Computed properties of TaCo6Al5 (Cmmm)

The starting structure is a calculated one from the Alexandria database (agm006111046).

r2SCAN: meta-GGA DFT (VASP), gave the structure
PBEsol: plane-wave DFT (VASP), relaxed for itself
PET-OMat-S: machine-learned potential, relaxed for itself

Computing times, on virtual CPUs of a shared Intel Xeon server
Method | k-points | One run
r2SCAN (VASP) | 9×9×6 | not given
r2SCAN (GPAW) | 9×9×6 | 20 min on 8 CPUs
PBEsol (VASP) | 9×9×6 | not given
PET-OMat-S | n/a | under 1 s on 1 CPU
PBEsol+DMFT (w2dynamics) | 10×6×10 | not given
One run is the wall time to compute the 12-atom cell from scratch, at fixed geometry with those k-points, plus any analysis of its bands, orbitals and charges, which differs between methods. DMFT's k-points and times are for primitive cells, which can have fewer atoms, and one run covers its bands and all the iterations of its loop.

r2SCAN tends to overstate a metal's moments. Bulk TaCo6Al5 was computed with parallel spins. At its relaxed geometry under PBEsol, one antiparallel start ends within 15 meV per magnetic atom, so the true order is left open. That test may not hold for r2SCAN, which finds much larger moments.

The crystal is orthorhombic (Cmmm). Its primitive cell in extended XYZ format, in Å:
12
Lattice="2.0369 -6.1012 0 2.0369 6.1012 0 0 0 5.7538" pbc="T T T"
Al 0 0 2.877
Al 2.037 -2.07 0
Al 2.037 2.07 0
Al 2.037 -2.027 2.877
Al 2.037 2.027 2.877
Co 2.037 0 1.459
Co 2.037 0 4.294
Co 2.037 -4.061 1.457
Co 2.037 4.061 4.296
Co 2.037 4.061 1.457
Co 2.037 -4.061 4.296
Ta 0 0 0

Property | Method and value
Formation energy (eV/atom) | r2SCAN gives −0.524, PBEsol gives −0.567, PET-OMat-S gives −0.546
Spin moment per atom (μB) | r2SCAN gives 0.23, PBEsol gives 0.17
Volume per atom (Å³) | r2SCAN gives 11.92, PBEsol gives 11.80, PET-OMat-S gives 12.17
Bulk modulus (GPa) | PET-OMat-S gives 177

It has no band gap in r2SCAN, and the states at the Fermi level are mainly Co d. The force field EAM disagrees on the volume per atom, giving 13.44 Å³. Dynamical mean-field theory (PBEsol+DMFT in w2dynamics; U = 7.3 eV and J = 0.88 eV on Co d) describes the paramagnet at 600 K. Such results depend on U and J. The paramagnet is a Fermi liquid. It has a mass enhancement of 1.5 and no large unscreened d moment.

At 0 K, PET-OMat-S finds no imaginary vibration at the zone centre.